Relaxed structures: BaMg2Ag4Zn

In BaMg2Ag4Zn, one Ag atom in 16 (13-fold site) was replaced by Li, Pt or Au. All runs used one cell of 32 atoms, in which the atoms and the lattice relaxed.

BaMg2Ag4Zn (R-3m), relaxed in HSE06:
{"group": "R-3m", "cell": {"a": 4.699, "c": 29.324}, "sites": [["Ag", "6c", 0, 0, 0.1321], ["Ag", "6c", 0, 0, 0.4113], ["Ba", "3a", 0, 0, 0], ["Mg", "6c", 0, 0, 0.2302], ["Zn", "3b", 0, 0, 0.5]]}

Li substituting for Ag (13-fold site) in BaMg2Ag4Zn (R-3m), 1 in 16, relaxed in r2SCAN:
{"group": "R3m", "cell": {"a": 9.275, "c": 29.283}, "sites": [["Ag", "3a", 0, 0, 0.0887], ["Ag", "3a", 0, 0, 0.6312], ["Ag", "3a", 0, 0, 0.9119], ["Ag", "9b", 0.0004, 0.5002, 0.0875], ["Ag", "9b", 0.1671, 0.3341, 0.2447], ["Ag", "9b", 0.1673, 0.3346, 0.7004], ["Ag", "9b", 0.1689, 0.3378, 0.9686], ["Ba", "3a", 0, 0, 0.5008], ["Ba", "9b", 0.0027, 0.5013, 0.4998], ["Li", "3a", 0, 0, 0.3642], ["Mg", "3a", 0, 0, 0.2659], ["Mg", "3a", 0, 0, 0.7286], ["Mg", "9b", 0.0022, 0.5011, 0.732], ["Mg", "9b", 0.1681, 0.3362, 0.6036], ["Zn", "3a", 0, 0, 0], ["Zn", "9b", 0.168, 0.336, 0.3328]]}

Li substituting for Ag (13-fold site) in BaMg2Ag4Zn (R-3m), 1 in 16, relaxed in PBEsol:
{"group": "R3m", "cell": {"a": 9.186, "c": 28.852}, "sites": [["Ag", "3a", 0, 0, 0.1309], ["Ag", "3a", 0, 0, 0.4112], ["Ag", "3a", 0, 0, 0.5898], ["Ag", "9b", 0.1667, 0.3334, 0.9219], ["Ag", "9b", 0.1672, 0.3343, 0.7439], ["Ag", "9b", 0.1674, 0.3349, 0.2006], ["Ag", "9b", 0.1688, 0.3375, 0.4683], ["Ba", "3a", 0, 0, 0.0009], ["Ba", "9b", 0.003, 0.5015, 0.9999], ["Li", "3a", 0, 0, 0.8637], ["Mg", "3a", 0, 0, 0.2295], ["Mg", "3a", 0, 0, 0.7647], ["Mg", "9b", 0.0016, 0.5008, 0.2329], ["Mg", "9b", 0.168, 0.3359, 0.1026], ["Zn", "3a", 0, 0, 0.5002], ["Zn", "9b", 0.1686, 0.3371, 0.8329]]}

Li substituting for Ag (13-fold site) in BaMg2Ag4Zn (R-3m), 1 in 16, relaxed in HSE06:
{"group": "R3m", "cell": {"a": 9.395, "c": 29.414}, "sites": [["Ag", "3a", 0, 0, 0.0892], ["Ag", "3a", 0, 0, 0.63], ["Ag", "3a", 0, 0, 0.9119], ["Ag", "9b", 0.0008, 0.5004, 0.0878], ["Ag", "9b", 0.1671, 0.3343, 0.2445], ["Ag", "9b", 0.1673, 0.3346, 0.7013], ["Ag", "9b", 0.1689, 0.3379, 0.9679], ["Ba", "3a", 0, 0, 0.5008], ["Ba", "9b", 0.0029, 0.5014, 0.4999], ["Li", "3a", 0, 0, 0.3644], ["Mg", "3a", 0, 0, 0.2655], ["Mg", "3a", 0, 0, 0.7285], ["Mg", "9b", 0.002, 0.501, 0.732], ["Mg", "9b", 0.1681, 0.3362, 0.6036], ["Zn", "3a", 0, 0, 0.0002], ["Zn", "9b", 0.1679, 0.3359, 0.3328]]}

Pt substituting for Ag (13-fold site) in BaMg2Ag4Zn (R-3m), 1 in 16, relaxed in r2SCAN:
{"group": "R3m", "cell": {"a": 9.29, "c": 28.91}, "sites": [["Ag", "3a", 0, 0, 0.0864], ["Ag", "3a", 0, 0, 0.6375], ["Ag", "3a", 0, 0, 0.9101], ["Ag", "9b", 0.0022, 0.5011, 0.9122], ["Ag", "9b", 0.0029, 0.5015, 0.3679], ["Ag", "9b", 0.0057, 0.5029, 0.6282], ["Ag", "9b", 0.1667, 0.3335, 0.4228], ["Ba", "3a", 0, 0, 0.4983], ["Ba", "9b", 0.1692, 0.3384, 0.8332], ["Mg", "3a", 0, 0, 0.278], ["Mg", "3a", 0, 0, 0.7346], ["Mg", "9b", 0.0059, 0.5029, 0.2694], ["Mg", "9b", 0.17, 0.3401, 0.06], ["Pt", "3a", 0, 0, 0.3717], ["Zn", "3a", 0, 0, 0.9986], ["Zn", "9b", 0.017, 0.5085, 0.0011]]}

Pt substituting for Ag (13-fold site) in BaMg2Ag4Zn (R-3m), 1 in 16, relaxed in PBEsol:
{"group": "R3m", "cell": {"a": 9.195, "c": 28.503}, "sites": [["Ag", "3a", 0, 0, 0.0873], ["Ag", "3a", 0, 0, 0.6375], ["Ag", "3a", 0, 0, 0.9091], ["Ag", "9b", 0.0007, 0.5004, 0.0903], ["Ag", "9b", 0.0031, 0.5015, 0.9112], ["Ag", "9b", 0.0034, 0.5017, 0.3674], ["Ag", "9b", 0.0055, 0.5027, 0.629], ["Ba", "3a", 0, 0, 0.4984], ["Ba", "9b", 0.1693, 0.3386, 0.8331], ["Mg", "3a", 0, 0, 0.2767], ["Mg", "3a", 0, 0, 0.7357], ["Mg", "9b", 0.0054, 0.5027, 0.2679], ["Mg", "9b", 0.169, 0.3381, 0.0615], ["Pt", "3a", 0, 0, 0.3723], ["Zn", "3a", 0, 0, 0.9986], ["Zn", "9b", 0.0153, 0.5077, 0.001]]}

Pt substituting for Ag (13-fold site) in BaMg2Ag4Zn (R-3m), 1 in 16, relaxed in HSE06:
{"group": "R3m", "cell": {"a": 9.393, "c": 29.088}, "sites": [["Ag", "3a", 0, 0, 0.1375], ["Ag", "3a", 0, 0, 0.4095], ["Ag", "3a", 0, 0, 0.5863], ["Ag", "9b", 0.0002, 0.5001, 0.5898], ["Ag", "9b", 0.0023, 0.5012, 0.412], ["Ag", "9b", 0.0026, 0.5013, 0.8684], ["Ag", "9b", 0.0057, 0.5029, 0.1276], ["Ba", "3a", 0, 0, 0.9983], ["Ba", "9b", 0.1692, 0.3385, 0.3331], ["Mg", "3a", 0, 0, 0.235], ["Mg", "3a", 0, 0, 0.7786], ["Mg", "9b", 0.0059, 0.503, 0.7693], ["Mg", "9b", 0.1709, 0.3419, 0.5599], ["Pt", "3a", 0, 0, 0.8723], ["Zn", "3a", 0, 0, 0.4983], ["Zn", "9b", 0.0184, 0.5092, 0.5013]]}

Au substituting for Ag (13-fold site) in BaMg2Ag4Zn (R-3m), 1 in 16, relaxed in r2SCAN:
{"group": "R3m", "cell": {"a": 9.287, "c": 29.107}, "sites": [["Ag", "3a", 0, 0, 0.1358], ["Ag", "3a", 0, 0, 0.4107], ["Ag", "3a", 0, 0, 0.5874], ["Ag", "9b", 0.0018, 0.5009, 0.8664], ["Ag", "9b", 0.0045, 0.5022, 0.412], ["Ag", "9b", 0.0065, 0.5032, 0.1297], ["Ag", "9b", 0.1676, 0.3352, 0.9226], ["Au", "3a", 0, 0, 0.8739], ["Ba", "3a", 0, 0, 0.9997], ["Ba", "9b", 0.1687, 0.3374, 0.3332], ["Mg", "3a", 0, 0, 0.2328], ["Mg", "3a", 0, 0, 0.7777], ["Mg", "9b", 0.005, 0.5025, 0.7685], ["Mg", "9b", 0.167, 0.3341, 0.5612], ["Zn", "3a", 0, 0, 0.4994], ["Zn", "9b", 0.0043, 0.5022, 0.5006]]}

Au substituting for Ag (13-fold site) in BaMg2Ag4Zn (R-3m), 1 in 16, relaxed in PBEsol:
{"group": "R3m", "cell": {"a": 9.197, "c": 28.667}, "sites": [["Ag", "3a", 0, 0, 0.135], ["Ag", "3a", 0, 0, 0.4097], ["Ag", "3a", 0, 0, 0.5884], ["Ag", "9b", 0.0015, 0.5008, 0.8665], ["Ag", "9b", 0.004, 0.502, 0.411], ["Ag", "9b", 0.0056, 0.5028, 0.1304], ["Ag", "9b", 0.1673, 0.3347, 0.9234], ["Au", "3a", 0, 0, 0.8729], ["Ba", "3a", 0, 0, 0.9997], ["Ba", "9b", 0.1685, 0.337, 0.3332], ["Mg", "3a", 0, 0, 0.2332], ["Mg", "3a", 0, 0, 0.7752], ["Mg", "9b", 0.0038, 0.5019, 0.7676], ["Mg", "9b", 0.1668, 0.3336, 0.5628], ["Zn", "3a", 0, 0, 0.4994], ["Zn", "9b", 0.0039, 0.5019, 0.5005]]}

Au substituting for Ag (13-fold site) in BaMg2Ag4Zn (R-3m), 1 in 16, relaxed in HSE06:
{"group": "R3m", "cell": {"a": 9.393, "c": 29.295}, "sites": [["Ag", "3a", 0, 0, 0.1361], ["Ag", "3a", 0, 0, 0.4101], ["Ag", "3a", 0, 0, 0.5872], ["Ag", "9b", 0.0022, 0.5011, 0.8669], ["Ag", "9b", 0.0049, 0.5025, 0.4119], ["Ag", "9b", 0.0065, 0.5032, 0.1289], ["Ag", "9b", 0.1672, 0.3343, 0.9229], ["Au", "3a", 0, 0, 0.8751], ["Ba", "3a", 0, 0, 0.9999], ["Ba", "9b", 0.1689, 0.3379, 0.3331], ["Mg", "3a", 0, 0, 0.2337], ["Mg", "3a", 0, 0, 0.7783], ["Mg", "9b", 0.0053, 0.5027, 0.7683], ["Mg", "9b", 0.1672, 0.3344, 0.561], ["Zn", "3a", 0, 0, 0.499], ["Zn", "9b", 0.0051, 0.5025, 0.5007]]}
